Relaxed structures: NbWMo2S8

A uniaxial stress strained NbWMo2S8 along [100]. Positive strain is tensile. Indices refer to the conventional cell of the ordered crystal (Pmm2). On the hexagonal axes of the simpler crystal in which Nb and W aren't told apart, [100] is of the type <11-20>. The atoms and the rest of the lattice relaxed, so that the only stress is the imposed one.

NbWMo2S8 (Pmm2), -1% uniaxial strain along [100], relaxed in PBE+D3(BJ) (VASP):
{"group": "Pmm2", "cell": {"a": 3.157, "b": 11.957, "c": 5.543}, "sites": [["Mo", "1b", 0, 0.5, 0.6671], ["Mo", "1d", 0.5, 0.5, 0.1671], ["Nb", "1c", 0.5, 0, 0.8289], ["S", "2g", 0, 0.1337, 0.6612], ["S", "2g", 0, 0.3702, 0.3346], ["S", "2h", 0.5, 0.1308, 0.1699], ["S", "2h", 0.5, 0.3702, 0.8345], ["W", "1a", 0, 0, 0.3366]]}

NbWMo2S8 (Pmm2), -2% uniaxial strain along [100], relaxed in PBE+D3(BJ) (VASP):
{"group": "Pmm2", "cell": {"a": 3.126, "b": 11.969, "c": 5.555}, "sites": [["Mo", "1b", 0, 0.5, 0.6674], ["Mo", "1d", 0.5, 0.5, 0.1674], ["Nb", "1c", 0.5, 0, 0.8287], ["S", "2g", 0, 0.134, 0.6601], ["S", "2g", 0, 0.37, 0.3356], ["S", "2h", 0.5, 0.131, 0.1687], ["S", "2h", 0.5, 0.37, 0.8355], ["W", "1a", 0, 0, 0.3365]]}

NbWMo2S8 (Pmm2), -3% uniaxial strain along [100], relaxed in PBE+D3(BJ) (VASP):
{"group": "Pmm2", "cell": {"a": 3.094, "b": 11.982, "c": 5.567}, "sites": [["Mo", "1b", 0, 0.5, 0.6677], ["Mo", "1d", 0.5, 0.5, 0.1676], ["Nb", "1c", 0.5, 0, 0.8286], ["S", "2g", 0, 0.1344, 0.6592], ["S", "2g", 0, 0.3698, 0.3366], ["S", "2h", 0.5, 0.1312, 0.1676], ["S", "2h", 0.5, 0.3697, 0.8365], ["W", "1a", 0, 0, 0.3365]]}

NbWMo2S8 (Pmm2), -3% uniaxial strain along [100], other dimensions held, relaxed in PBE+D3(BJ) (VASP):
{"group": "Pmm2", "cell": {"a": 3.094, "b": 11.945, "c": 5.53}, "sites": [["Mo", "1b", 0, 0.5, 0.6674], ["Mo", "1d", 0.5, 0.5, 0.1674], ["Nb", "1c", 0.5, 0, 0.829], ["S", "2g", 0, 0.135, 0.6599], ["S", "2g", 0, 0.3691, 0.336], ["S", "2h", 0.5, 0.132, 0.1681], ["S", "2h", 0.5, 0.3691, 0.8359], ["W", "1a", 0, 0, 0.3364]]}
